Relaxed structures: CaO2

In CaO2, every O atom was replaced by S or Se. Each began in the structure of CaO2, and the atoms and the lattice relaxed within its symmetry.

CaO2 (I4/mmm), unstable to distortion according to a learned potential, relaxed in PBE+D4 (CP2K):
{"group": "I4/mmm", "cell": {"a": 3.289, "c": 6.838}, "sites": [["Ca", "2b", 0, 0, 0.5], ["O", "4e", 0, 0, 0.1115]]}

CaS2 (I4/mmm), unstable to distortion according to a learned potential, relaxed in PBE (GPAW):
{"group": "I4/mmm", "cell": {"a": 3.83, "c": 10.865}, "sites": [["Ca", "2b", 0, 0, 0.5], ["S", "4e", 0, 0, 0.0995]]}

CaS2 (I4/mmm), unstable to distortion according to a learned potential, relaxed in PBE+D4 (CP2K):
{"group": "I4/mmm", "cell": {"a": 3.794, "c": 9.441}, "sites": [["Ca", "2b", 0, 0, 0.5], ["S", "4e", 0, 0, 0.115]]}

CaSe2 (I4/mmm), unstable to distortion according to a learned potential, relaxed in r2SCAN (our DFT code):
{"group": "I4/mmm", "cell": {"a": 3.959, "c": 10.575}, "sites": [["Ca", "2b", 0, 0, 0.5], ["Se", "4e", 0, 0, 0.1148]]}

CaSe2 (I4/mmm), unstable to distortion according to a learned potential, relaxed in PBE (GPAW):
{"group": "I4/mmm", "cell": {"a": 3.979, "c": 10.902}, "sites": [["Ca", "2b", 0, 0, 0.5], ["Se", "4e", 0, 0, 0.1124]]}

CaSe2 (I4/mmm), unstable to distortion according to a learned potential, relaxed in PBE+D4 (CP2K):
{"group": "I4/mmm", "cell": {"a": 3.928, "c": 10.075}, "sites": [["Ca", "2b", 0, 0, 0.5], ["Se", "4e", 0, 0, 0.1227]]}
